Crystal record: RuNiB2 (P-6m2)

RuNiB2 was modelled from RuPtB2 (P-6m2; itself made from RhB by substitution) by replacing Pt by Ni.

Structure relaxed by PBE in the program VASP. Relaxed separately: the machine-learned potential PET-OMat-S.

Computing times, on virtual CPUs of a shared server
Method | k-points | One run
PBE (VASP) | 11×11×8 | 33 s on 1 CPU
PET-OMat-S | n/a | under 1 s on 1 CPU
One run is the wall time to compute the 4-atom cell from scratch, at fixed geometry with those k-points, plus any analysis of its bands, orbitals and charges, which differs between methods.

The density of states is a broadened average over interpolated bands, and can be 20% or more from the value at the Fermi level itself. The properties listed below are for a state with no moment on Ni. The Fermi velocity is from interpolated bands, which at times puts it 10 to 20% too low.

Property | Method and value
Formation energy (eV/atom) | PBE gives −0.191, PET-OMat-S gives −0.156
Volume per atom (Å³) | PBE gives 9.42, PET-OMat-S gives 9.37
Bulk modulus (GPa) | PET-OMat-S gives 268
Density of states at E_F (states/eV per atom) | PBE gives 0.28
Mean Fermi velocity (10⁵ m/s) | PBE gives 4.9

It has no band gap in PBE, and the states at the Fermi level are mainly Ru d and Ni d.

At 0 K, PET-OMat-S finds no imaginary vibration in a supercell of 32 atoms.

The crystal is hexagonal, P-6m2 (No. 187), with a = 3.334 Å, c = 3.914 Å. Its sites are B 2g (0, 0, 0.255); Ru 1f (2/3, 1/3, 1/2); Ni 1c (1/3, 2/3, 0).